Relaxed structures: HfTi2O6

One point defect at a time was put into HfTi2O6: O vacancy (site 1 of 6); O vacancy (site 3 of 6); Li interstitial. The perfect cell has 36 atoms. Its lattice was held, and the atoms relaxed.

HfTi2O6 (P1), relaxed in HSE06:
36
Lattice="0.1541 6.1233 -4.7638 0.1541 -6.1233 -4.7638 -7.2116 4.5925 -0.0149" pbc="T T T"
Ti -4.651 3.063 -9.453
O -3.82 1.531 -8.614
O -1.096 0 -8.526
O -6.039 3.062 -8.069
Ti -6.886 1.531 -7.152
Ti -6.886 4.592 -7.152
O -0.626 -1.531 -6.3
O -0.626 1.531 -6.3
O -0.626 4.592 -6.3
O -3.146 0 -5.709
O -5.64 1.53 -5.718
O -3.146 3.062 -5.709
O -5.64 4.592 -5.718
O -3.146 6.123 -5.709
O -5.64 7.654 -5.718
Hf -2.076 -4.593 -4.844
Hf -2.076 -1.531 -4.844
Hf -2.076 1.531 -4.844
Hf -2.076 4.592 -4.844
Ti -4.805 0.001 -4.689
Ti -4.805 3.063 -4.689
Ti -4.805 6.124 -4.689
O -3.974 -1.531 -3.851
O -3.974 1.531 -3.851
O -3.974 4.592 -3.851
O -1.25 -3.062 -3.763
O -1.25 0 -3.763
O -1.25 3.062 -3.763
O -6.193 0 -3.305
O -6.193 3.062 -3.305
O -6.193 6.123 -3.305
Ti -7.04 1.531 -2.388
Ti -7.04 4.592 -2.388
O -0.78 1.531 -1.536
O -5.794 4.592 -0.954
O -3.3 3.062 -0.945

HfTi2O6 (started in P1), relaxed in PBEsol:
{"group": "Cm", "cell": {"a": 14.428, "b": 3.051, "c": 4.762, "beta": 91.67}, "sites": [["Hf", "2a", 0.3447, 0, 0.9836], ["O", "2a", 0.0636, 0.5, 0.3094], ["O", "2a", 0.0963, 0, 0.8034], ["O", "2a", 0.2168, 0, 0.1969], ["O", "2a", 0.2691, 0.5, 0.7983], ["O", "2a", 0.4047, 0.5, 0.2106], ["O", "2a", 0.4419, 0, 0.6783], ["Ti", "2a", 0.0062, 0, 0.5018], ["Ti", "2a", 0.1567, 0.5, 0.0178]]}

HfTi2O6 (started in P1), relaxed in r2SCAN:
{"group": "Cm", "cell": {"a": 14.478, "b": 3.065, "c": 4.757, "beta": 91.92}, "sites": [["Hf", "2a", 0.1553, 0.5, 0.0182], ["O", "2a", 0.058, 0.5, 0.3217], ["O", "2a", 0.0952, 0, 0.7912], ["O", "2a", 0.2311, 0, 0.201], ["O", "2a", 0.2829, 0.5, 0.8025], ["O", "2a", 0.4038, 0.5, 0.1961], ["O", "2a", 0.4365, 0, 0.6908], ["Ti", "2a", 0.3433, 0, 0.9801], ["Ti", "2a", 0.4938, 0.5, 0.4983]]}

HfTi2O6 (P1), relaxed in r2SCAN+rVV10:
36
Lattice="0.1656 6.121 -4.7139 0.1656 -6.121 -4.7139 -7.239 4.5908 0.0019" pbc="T T T"
Ti -4.64 3.062 -9.329
O -3.79 1.53 -8.48
O -1.087 -0.001 -8.441
O -6.042 3.06 -7.975
Ti -6.904 1.533 -7.062
Ti -6.904 4.594 -7.062
O -0.616 -1.531 -6.225
O -0.616 1.529 -6.225
O -0.616 4.59 -6.225
O -3.153 0 -5.677
O -3.153 3.06 -5.677
O -3.153 6.121 -5.677
O -5.641 1.529 -5.636
O -5.641 4.59 -5.636
O -5.641 7.65 -5.636
Hf -2.087 -1.531 -4.804
Hf -2.087 1.53 -4.804
Hf -2.087 4.59 -4.804
Ti -4.805 0.001 -4.616
Ti -4.805 3.062 -4.616
Ti -4.805 6.122 -4.616
O -3.955 -1.531 -3.766
O -3.955 1.53 -3.766
O -3.955 4.59 -3.766
O -1.253 -3.061 -3.727
O -1.253 -0.001 -3.727
O -1.253 3.06 -3.727
O -6.208 -0.001 -3.261
O -6.208 3.06 -3.261
O -6.208 6.12 -3.261
Ti -7.069 1.533 -2.349
Ti -7.069 4.594 -2.349
O -0.782 1.529 -1.511
O -3.318 3.06 -0.964
O -5.807 4.59 -0.922
Hf -2.253 1.53 -0.09

A neutral O vacancy (site 1 of 6) in HfTi2O6 (P1), 36-atom cell, spin-polarized, relaxed in HSE06:
35
Lattice="0.1541 6.1233 -4.7638 0.1541 -6.1233 -4.7638 -7.2116 4.5925 -0.0149" pbc="T T T"
O -3.725 1.621 -8.698
O -1.058 0.088 -8.503
O -5.979 3.006 -8.128
Ti -6.848 1.671 -7.187
Ti -6.864 4.566 -7.162
O -0.879 -1.584 -6.492
O -0.609 1.669 -6.298
O -3.074 0.007 -5.812
O -5.647 7.781 -5.834
O -5.681 1.558 -5.694
O -5.709 4.426 -5.65
O -3.048 5.848 -5.437
O -3.161 3.29 -5.336
Hf -2.074 1.607 -4.912
Ti -4.862 6.14 -4.883
Hf -2.035 -1.545 -4.764
Ti -4.718 -0.043 -4.822
Ti -4.741 9.092 -4.773
Ti -4.895 3.036 -4.626
O -3.91 -1.523 -3.933
O -3.97 1.443 -3.873
O -1.23 -3.148 -3.825
O -1.207 0.059 -3.808
O -1.214 3.036 -3.757
Hf -2.434 4.621 -3.797
O -4.372 4.531 -3.468
O -6.073 -0.055 -3.376
O -6.173 6.329 -3.42
O -6.423 3.02 -3.253
Ti -6.925 1.291 -2.587
Ti -6.772 4.835 -2.617
O -0.701 1.444 -1.637
O -3.21 3.066 -1.064
O -5.797 4.627 -1.04
Hf -2.185 1.445 -0.268

A neutral O vacancy (site 1 of 6) in HfTi2O6 (P1), 36-atom cell, spin-polarized, relaxed in PBEsol:
35
Lattice="0.1514 6.1027 -4.7598 0.1514 -6.1027 -4.7598 -7.2142 4.5771 -0.019" pbc="T T T"
O -3.731 1.567 -8.715
O -1.094 0.079 -8.5
O -5.975 3.078 -8.137
Ti -6.875 1.633 -7.172
Ti -6.868 4.499 -7.183
O -0.89 -1.502 -6.478
O -0.63 1.62 -6.289
O -5.618 7.722 -5.858
O -3.051 0.007 -5.825
O -5.654 1.575 -5.698
O -5.732 4.469 -5.659
O -3.106 5.81 -5.411
O -3.175 3.321 -5.246
Hf -2.082 1.611 -4.882
Ti -4.899 6.152 -4.944
Ti -4.718 -0.061 -4.818
Ti -4.735 9.083 -4.761
Hf -2.015 -1.533 -4.735
Ti -4.914 2.984 -4.604
O -3.871 -1.532 -3.903
O -1.238 -3.18 -3.844
O -1.181 0.079 -3.8
O -3.971 1.423 -3.831
O -1.267 3.057 -3.699
Hf -2.51 4.63 -3.646
O -6.182 6.393 -3.516
O -6.108 -0.139 -3.426
O -4.505 4.609 -3.441
O -6.425 2.978 -3.268
Ti -6.647 4.807 -2.679
Ti -6.945 1.233 -2.603
O -0.634 1.421 -1.626
O -3.173 3.07 -1.108
O -5.755 4.574 -1.052
Hf -2.172 1.425 -0.324

A neutral O vacancy (site 1 of 6) in HfTi2O6 (P1), 36-atom cell, spin-polarized, relaxed in r2SCAN:
35
Lattice="0.1618 6.131 -4.7538 0.1618 -6.131 -4.7538 -7.239 4.5982 -0.0041" pbc="T T T"
O -3.713 1.593 -8.666
O -1.053 0.083 -8.505
O -5.977 3.082 -8.112
Ti -6.872 4.496 -7.153
Ti -6.882 1.646 -7.143
O -0.894 -1.517 -6.477
O -0.609 1.626 -6.288
O -3.08 0.016 -5.794
O -5.657 7.778 -5.817
O -5.685 1.568 -5.655
O -5.746 4.473 -5.635
O -3.086 5.859 -5.435
O -3.177 3.303 -5.312
Hf -2.077 1.617 -4.899
Ti -4.89 6.174 -4.893
Ti -4.725 -0.057 -4.787
Hf -2.03 -1.541 -4.736
Ti -4.747 9.108 -4.738
Ti -4.906 3.014 -4.587
O -3.886 -1.525 -3.885
O -1.228 -3.168 -3.827
O -1.196 0.071 -3.801
O -3.971 1.453 -3.816
Hf -2.465 4.641 -3.756
O -1.229 3.064 -3.745
O -6.11 -0.115 -3.363
O -4.417 4.576 -3.443
O -6.182 6.365 -3.447
O -6.441 3.009 -3.242
Ti -6.96 1.258 -2.571
Ti -6.743 4.834 -2.628
O -0.68 1.432 -1.627
O -3.204 3.079 -1.073
O -5.788 4.627 -1.028
Hf -2.19 1.445 -0.296

A neutral O vacancy (site 1 of 6) in HfTi2O6 (P1), 36-atom cell, spin-polarized, relaxed in r2SCAN+rVV10:
35
Lattice="0.1656 6.121 -4.7139 0.1656 -6.121 -4.7139 -7.239 4.5908 0.0019" pbc="T T T"
O -3.697 1.592 -8.589
O -1.066 0.075 -8.426
O -5.971 3.075 -8.051
Ti -6.876 1.64 -7.085
Ti -6.868 4.499 -7.099
O -0.877 -1.515 -6.407
O -0.595 1.619 -6.222
O -3.062 0.004 -5.769
O -5.634 7.777 -5.78
O -5.657 1.562 -5.615
O -5.739 4.458 -5.587
O -3.092 5.836 -5.38
O -3.184 3.31 -5.239
Hf -2.079 1.619 -4.857
Ti -4.888 6.163 -4.869
Hf -2.009 -1.541 -4.67
Ti -4.71 -0.057 -4.743
Ti -4.734 9.102 -4.691
Ti -4.905 3.005 -4.55
O -1.239 -3.186 -3.788
O -3.869 -1.526 -3.834
O -1.196 0.085 -3.754
O -3.959 1.436 -3.764
O -1.245 3.074 -3.701
Hf -2.491 4.639 -3.628
O -6.112 -0.119 -3.353
O -4.47 4.581 -3.395
O -6.196 6.376 -3.446
O -6.463 2.998 -3.234
Ti -6.708 4.823 -2.619
Ti -6.958 1.252 -2.545
O -0.65 1.436 -1.605
O -3.19 3.087 -1.094
O -5.778 4.609 -1.014
Hf -2.194 1.432 -0.317

A neutral O vacancy (site 3 of 6) in HfTi2O6 (P1), 36-atom cell, spin-polarized, relaxed in HSE06:
35
Lattice="0.1541 6.1233 -4.7638 0.1541 -6.1233 -4.7638 -7.2116 4.5925 -0.0149" pbc="T T T"
Ti -4.623 3.225 -9.393
O -1.267 -0.045 -8.597
O -3.729 1.581 -8.522
O -6.018 3.102 -8.019
O -6.022 5.93 -8.024
Ti 0.056 -0.034 -7.395
Ti -6.904 1.543 -7.168
Ti -6.9 7.585 -7.138
O -0.689 4.7 -6.307
O -0.565 -1.5 -6.247
O -0.501 1.311 -6.175
O -3.128 2.907 -5.756
O -3.199 6.24 -5.794
O -5.632 1.57 -5.684
O -3.081 -0.002 -5.631
O -5.618 7.702 -5.641
Hf -2.272 4.572 -5.066
Hf -2.025 -1.52 -4.774
Hf -1.969 1.531 -4.787
Ti -4.808 -0.038 -4.668
Ti -4.763 2.774 -4.563
Ti -4.794 6.435 -4.584
O -4.263 4.602 -4.275
O -1.228 -3.131 -3.758
O -1.277 3.199 -3.801
O -3.843 -1.62 -3.721
O -1.214 0.003 -3.7
O -3.846 1.554 -3.675
O -6.189 3.111 -3.334
O -6.203 6.191 -3.314
Ti -7.009 4.494 -2.396
O -0.738 1.587 -1.556
O -3.278 3.121 -0.963
O -5.765 4.525 -0.939
Hf -2.223 1.582 -0.228

A neutral O vacancy (site 3 of 6) in HfTi2O6 (P1), 36-atom cell, spin-polarized, relaxed in PBEsol:
35
Lattice="0.1514 6.1027 -4.7598 0.1514 -6.1027 -4.7598 -7.2142 4.5771 -0.019" pbc="T T T"
Ti -4.667 3.188 -9.425
O -1.266 -0.045 -8.589
O -3.737 1.574 -8.504
O -6.014 3.116 -8.03
Ti 0.065 -0.014 -7.379
Ti -6.906 1.516 -7.157
O -0.709 4.577 -6.285
O -0.526 -1.447 -6.208
O -0.503 1.388 -6.176
O -3.138 2.881 -5.754
O -3.207 6.213 -5.809
O -3.072 0.008 -5.653
O -5.618 1.484 -5.674
O -5.631 7.705 -5.677
Hf -2.301 4.552 -5.039
Hf -2.023 -1.515 -4.783
Hf -1.953 1.538 -4.762
Ti -4.753 -0.108 -4.65
Ti -4.766 2.729 -4.575
Ti -4.81 6.406 -4.591
O -4.282 4.578 -4.254
O -1.323 3.205 -3.756
O -1.224 -3.123 -3.749
O -3.827 -1.543 -3.718
O -1.235 -0.009 -3.682
O -3.846 1.486 -3.674
O -6.251 6.176 -3.372
O -6.193 3.043 -3.346
O -6.141 -0.118 -3.244
Ti -7.047 1.488 -2.403
Ti -7.04 4.46 -2.374
O -0.764 1.573 -1.544
O -3.278 3.119 -0.979
O -5.742 4.632 -0.968
Hf -2.247 1.573 -0.221

A neutral O vacancy (site 3 of 6) in HfTi2O6 (P1), 36-atom cell, spin-polarized, relaxed in r2SCAN:
35
Lattice="0.1618 6.131 -4.7538 0.1618 -6.131 -4.7538 -7.239 4.5982 -0.0041" pbc="T T T"
Ti -4.658 3.209 -9.382
O -1.246 -0.044 -8.583
O -3.719 1.57 -8.479
O -6.022 3.124 -7.994
Ti 0.077 -0.023 -7.368
Ti -6.923 1.52 -7.134
O -0.697 4.637 -6.276
O -0.528 -1.469 -6.206
O -0.494 1.369 -6.168
O -3.204 6.243 -5.792
O -5.629 1.499 -5.653
O -3.142 2.906 -5.749
O -3.081 -0.001 -5.637
O -5.634 7.731 -5.648
Hf -2.295 4.576 -5.041
Hf -2.022 -1.522 -4.763
Hf -1.965 1.539 -4.781
Ti -4.775 -0.12 -4.621
Ti -4.778 2.751 -4.559
Ti -4.811 6.436 -4.564
O -4.279 4.602 -4.24
O -1.306 3.207 -3.769
O -1.22 -3.138 -3.747
O -3.816 -1.549 -3.688
O -1.223 0.007 -3.69
O -3.856 1.513 -3.666
O -6.209 3.075 -3.342
O -6.249 6.217 -3.333
O -6.164 -0.146 -3.228
Ti -7.066 1.495 -2.374
Ti -7.055 4.473 -2.368
O -0.762 1.592 -1.545
O -3.289 3.136 -0.964
O -5.774 4.637 -0.948
Hf -2.253 1.584 -0.224

A neutral O vacancy (site 3 of 6) in HfTi2O6 (P1), 36-atom cell, spin-polarized, relaxed in r2SCAN+rVV10:
35
Lattice="0.1656 6.121 -4.7139 0.1656 -6.121 -4.7139 -7.239 4.5908 0.0019" pbc="T T T"
Ti -4.642 3.204 -9.297
O -1.245 -0.044 -8.507
O -3.709 1.564 -8.392
O -6.013 3.118 -7.921
Ti 0.087 -0.021 -7.303
Ti -6.919 1.52 -7.069
O -0.684 4.627 -6.217
O -0.514 -1.468 -6.143
O -0.479 1.369 -6.105
O -3.211 6.23 -5.759
O -3.147 2.903 -5.715
O -3.078 -0.003 -5.603
O -5.618 1.488 -5.606
O -5.62 7.727 -5.6
Hf -2.294 4.569 -5.006
Hf -2.02 -1.521 -4.718
Hf -1.969 1.537 -4.744
Ti -4.764 -0.114 -4.577
Ti -4.771 2.75 -4.517
Ti -4.805 6.421 -4.52
O -4.266 4.594 -4.178
O -1.227 -3.141 -3.709
O -1.311 3.205 -3.732
O -3.806 -1.549 -3.638
O -1.241 0.012 -3.645
O -3.85 1.514 -3.619
O -6.223 3.073 -3.33
O -6.258 6.199 -3.314
O -6.155 -0.146 -3.193
Ti -7.061 1.495 -2.349
Ti -7.05 4.474 -2.344
O -0.753 1.585 -1.523
O -3.292 3.133 -0.968
O -5.765 4.628 -0.939
Hf -2.261 1.579 -0.229

A neutral Li interstitial in HfTi2O6 (P1), 36-atom cell, spin-polarized, relaxed in HSE06:
37
Lattice="0.1541 6.1233 -4.7638 0.1541 -6.1233 -4.7638 -7.2116 4.5925 -0.0149" pbc="T T T"
O -3.751 1.52 -8.617
O -1.046 0.079 -8.507
O -5.981 3.027 -8.115
Ti -6.785 1.558 -7.18
Ti -6.842 4.657 -7.124
Li -3.81 4.586 -6.829
O -0.583 -1.543 -6.346
O -0.585 1.415 -6.258
O -0.641 4.694 -6.223
O -3.137 -0.003 -5.75
O -5.479 4.569 -5.77
O -5.607 1.524 -5.705
O -3.067 3.152 -5.714
O -3.095 6.04 -5.705
O -5.58 7.647 -5.699
Hf -2.044 -1.537 -4.915
Hf -2.091 1.543 -4.899
Ti -4.828 -0.005 -4.77
Ti -4.829 9.18 -4.811
Hf -1.986 4.594 -4.642
Ti -4.785 6.182 -4.588
Ti -4.79 3.089 -4.55
O -3.898 -1.55 -3.874
O -3.942 1.547 -3.858
O -1.243 -3.066 -3.806
O -1.269 -0.002 -3.78
O -3.91 4.59 -3.759
O -1.199 2.982 -3.747
O -6.087 -0.096 -3.331
O -6.184 3.168 -3.339
O -6.145 6.138 -3.31
Ti 0.047 -0.039 -2.357
Ti -7.047 1.518 -2.431
O -0.739 1.53 -1.547
O -3.284 3.053 -1.007
O -5.74 4.585 -0.97
Hf -2.213 1.523 -0.151

A neutral Li interstitial in HfTi2O6 (P1), 36-atom cell, spin-polarized, relaxed in PBEsol:
37
Lattice="0.1514 6.1027 -4.7598 0.1514 -6.1027 -4.7598 -7.2142 4.5771 -0.019" pbc="T T T"
O -3.771 1.528 -8.618
O -1.055 0.095 -8.492
O -5.992 3.045 -8.13
Ti -6.804 1.569 -7.167
Ti -6.837 4.614 -7.134
Li -3.815 4.575 -6.822
O -0.605 -1.53 -6.319
O -0.593 1.527 -6.26
O -0.642 4.604 -6.218
O -3.125 0.009 -5.775
O -5.488 4.588 -5.763
O -5.584 1.549 -5.713
O -3.081 3.143 -5.712
O -3.078 6.016 -5.716
O -5.596 7.619 -5.731
Hf -2.056 -1.526 -4.9
Hf -2.084 1.544 -4.896
Ti -4.821 -0.037 -4.804
Ti -4.83 9.103 -4.818
Hf -1.987 4.583 -4.635
Ti -4.799 6.098 -4.57
Ti -4.779 3.021 -4.548
O -3.91 -1.522 -3.874
O -1.248 -3.052 -3.782
O -1.27 0.002 -3.774
O -3.918 1.54 -3.835
O -1.217 2.973 -3.721
O -3.91 4.578 -3.741
O -6.092 0.021 -3.335
O -6.202 3.092 -3.327
O -6.158 6.098 -3.313
Ti -7.041 1.458 -2.449
Ti 0.04 -0.052 -2.341
O -0.74 1.52 -1.524
O -3.277 3.053 -1.025
O -5.748 4.572 -0.986
Hf -2.23 1.519 -0.157

A neutral Li interstitial in HfTi2O6 (P1), 36-atom cell, spin-polarized, relaxed in r2SCAN:
37
Lattice="0.1618 6.131 -4.7538 0.1618 -6.131 -4.7538 -7.239 4.5982 -0.0041" pbc="T T T"
O -3.755 1.53 -8.593
O -1.039 0.09 -8.487
O -5.993 3.04 -8.099
Ti -6.817 1.591 -7.141
Ti -6.849 4.667 -7.112
Li -3.826 4.597 -6.803
O -0.589 -1.555 -6.308
O -0.595 1.536 -6.244
O -0.627 4.645 -6.213
O -3.128 0.008 -5.757
O -5.592 1.548 -5.691
O -3.083 3.161 -5.699
O -5.494 4.613 -5.735
O -3.083 6.043 -5.703
O -5.602 7.657 -5.704
Hf -2.054 -1.536 -4.899
Hf -2.089 1.553 -4.886
Ti -4.834 -0.042 -4.787
Ti -4.837 9.138 -4.79
Hf -1.982 4.605 -4.637
Ti -4.79 3.04 -4.518
Ti -4.805 6.122 -4.541
O -3.909 -1.534 -3.858
O -1.242 -3.068 -3.788
O -1.262 0 -3.778
O -3.921 1.557 -3.817
O -1.209 2.992 -3.724
O -3.907 4.601 -3.72
O -6.098 0.014 -3.33
O -6.214 3.115 -3.311
O -6.171 6.133 -3.295
Ti -7.064 1.457 -2.43
Ti 0.044 -0.049 -2.345
O -0.737 1.52 -1.525
O -3.292 3.062 -1.016
O -5.764 4.591 -0.969
Hf -2.237 1.524 -0.161

A neutral Li interstitial in HfTi2O6 (P1), 36-atom cell, spin-polarized, relaxed in r2SCAN+rVV10:
37
Lattice="0.1656 6.121 -4.7139 0.1656 -6.121 -4.7139 -7.239 4.5908 0.0019" pbc="T T T"
O -3.744 1.534 -8.499
O -1.035 0.1 -8.41
O -5.997 3.044 -8.033
Ti -6.815 1.569 -7.076
Ti -6.833 4.672 -7.049
Li -3.811 4.592 -6.739
O -0.574 -1.539 -6.264
O -0.573 1.501 -6.181
O -0.628 4.63 -6.141
O -3.13 0.008 -5.731
O -3.083 3.158 -5.652
O -5.479 4.6 -5.684
O -3.081 6.031 -5.656
O -5.587 7.637 -5.654
O -5.58 1.552 -5.639
Hf -2.055 -1.533 -4.875
Hf -2.09 1.547 -4.859
Ti -4.83 -0.043 -4.742
Ti -4.832 9.126 -4.74
Hf -1.981 4.598 -4.57
Ti -4.777 3.031 -4.473
Ti -4.793 6.117 -4.497
O -1.249 -3.059 -3.754
O -3.9 -1.533 -3.822
O -3.914 1.544 -3.767
O -1.278 -0.003 -3.739
O -1.21 2.974 -3.688
O -3.9 4.594 -3.664
O -6.101 -0.008 -3.301
O -6.217 3.123 -3.29
O -6.174 6.125 -3.267
Ti -7.071 1.487 -2.4
Ti 0.043 -0.06 -2.33
O -0.726 1.535 -1.502
O -3.296 3.056 -1.027
O -5.762 4.581 -0.963
Hf -2.242 1.525 -0.166
